Ga2Al2Sb3As (R3m)

Ga2Al2Sb3As was modelled from GaAlSb2 (R3m; itself made from AlSb by substitution) by replacing 25% of the Sb by As in an ordered pattern. Its cell repeats the parent's along one axis only, so it is a superlattice, whose gap and energy can be far from those of a well-mixed alloy.

PBE: plane-wave DFT (VASP), gave the structure
PET-MAD-S 1.6: machine-learned potential, relaxed for itself

Computing times, on virtual CPUs of a shared server
Method | k-points | One run
PBE (VASP) | 4×4×4 | 62 s on 1 CPU
PET-MAD-S 1.6 | n/a | under 1 s on 1 CPU
One run is the wall time to compute the 8-atom cell from scratch, at fixed geometry with those k-points, plus any analysis of its bands, orbitals and charges, which differs between methods.

The hardness isn't simulated, but is estimated as 0.151 times the shear modulus, by Teter's empirical rule. In tests on known covalent crystals, that was typically within 20% of the measured hardness, and at times 50% off. It leaves out the hardening of real samples by alloying, dopants and other defects.

The crystal is trigonal (R3m). Its primitive cell in extended XYZ format, in Å:
8
Lattice="-2.1674 -3.754 0 2.1674 -3.754 0 -2.1674 -1.2513 14.0045" pbc="T T T"
Al 0 -5.005 13.965
Al -2.167 -6.257 7.161
Ga -2.167 -3.754 10.357
Ga 0 -5.005 3.555
As -2.167 -3.754 7.857
Sb 0 -5.005 0.876
Sb 0 -2.503 4.469
Sb 0 -5.005 11.278

Property | PBE | PET-MAD-S 1.6
Band gap (eV) | 0.16 | n/a
Formation energy (eV/atom) | −0.170 | −0.302
Volume per atom (Å³) | 28.49 | 27.51
Bulk modulus (GPa) | 50 | 55
Vickers hardness estimate (GPa) | 4.6 | 4.8
Shear modulus (GPa) | 31 | 32
Debye temperature from elasticity (K) | 279 | 282

The PBE gap is so narrow that the bands may be crossed or inverted. With 6×6×6 k-points in place of 4×4×4, PBE gives a formation energy of −0.202 eV/atom.

At 0 K, PBE finds no imaginary vibration at the zone centre.